Relaxed structures: NbCo2

In NbCo2, one Nb atom in 12 was replaced by Hf or Ta. All runs used one cell of 36 atoms, in which the atoms and the lattice relaxed.

Hf substituting for Nb in NbCo2 (P63/mmc), 1 in 12, spin-polarized, relaxed in r2SCAN:
{"group": "P31m", "cell": {"a": 8.319, "c": 7.869}, "sites": [["Co", "3c", 0, 0.1642, 0.2481], ["Co", "3c", 0, 0.3322, 0.9992], ["Co", "3c", 0, 0.3329, 0.4999], ["Co", "3c", 0, 0.5027, 0.7511], ["Co", "6d", 0.1637, 0.8309, 0.75], ["Co", "6d", 0.1702, 0.5017, 0.2506], ["Hf", "1a", 0, 0, 0.9389], ["Nb", "1a", 0, 0, 0.5495], ["Nb", "2b", "1/3", "2/3", 0.5589], ["Nb", "2b", "1/3", "2/3", 0.9395], ["Nb", "3c", 0, 0.6585, 0.0627], ["Nb", "3c", 0, 0.6655, 0.4427]]}

Hf substituting for Nb in NbCo2 (P63/mmc), 1 in 12, spin-polarized, relaxed in PBEsol:
{"group": "P31m", "cell": {"a": 8.176, "c": 7.664}, "sites": [["Co", "3c", 0, 0.4982, 0.2503], ["Co", "3c", 0, 0.6651, 0.0005], ["Co", "3c", 0, 0.6668, 0.5001], ["Co", "3c", 0, 0.8348, 0.749], ["Co", "6d", 0.1654, 0.3345, 0.2509], ["Co", "6d", 0.1685, 0.6671, 0.7497], ["Hf", "1a", 0, 0, 0.0637], ["Nb", "1a", 0, 0, 0.4404], ["Nb", "2b", "1/3", "2/3", 0.0649], ["Nb", "2b", "1/3", "2/3", 0.4349], ["Nb", "3c", 0, 0.3342, 0.5646], ["Nb", "3c", 0, 0.3388, 0.933]]}

Ta substituting for Nb in NbCo2 (P63/mmc), 1 in 12, spin-polarized, relaxed in r2SCAN:
{"group": "P31m", "cell": {"a": 8.298, "c": 7.892}, "sites": [["Co", "3c", 0, 0.1641, 0.2489], ["Co", "3c", 0, 0.3317, 0], ["Co", "3c", 0, 0.3331, 0.5], ["Co", "3c", 0, 0.5023, 0.7502], ["Co", "6d", 0.1634, 0.8314, 0.7503], ["Co", "6d", 0.1693, 0.5024, 0.2502], ["Nb", "1a", 0, 0, 0.5587], ["Nb", "2b", "1/3", "2/3", 0.5601], ["Nb", "2b", "1/3", "2/3", 0.9395], ["Nb", "3c", 0, 0.6645, 0.0597], ["Nb", "3c", 0, 0.6669, 0.4405], ["Ta", "1a", 0, 0, 0.9415]]}

Ta substituting for Nb in NbCo2 (P63/mmc), 1 in 12, spin-polarized, relaxed in PBEsol:
{"group": "P31m", "cell": {"a": 8.156, "c": 7.654}, "sites": [["Co", "3c", 0, 0.4987, 0.2505], ["Co", "3c", 0, 0.6672, 0.5002], ["Co", "3c", 0, 0.6675, 0.0001], ["Co", "3c", 0, 0.8351, 0.7511], ["Co", "6d", 0.1646, 0.3322, 0.2495], ["Co", "6d", 0.1683, 0.6671, 0.7498], ["Nb", "1a", 0, 0, 0.4356], ["Nb", "2b", "1/3", "2/3", 0.0659], ["Nb", "2b", "1/3", "2/3", 0.4344], ["Nb", "3c", 0, 0.3334, 0.5652], ["Nb", "3c", 0, 0.3353, 0.9343], ["Ta", "1a", 0, 0, 0.0642]]}
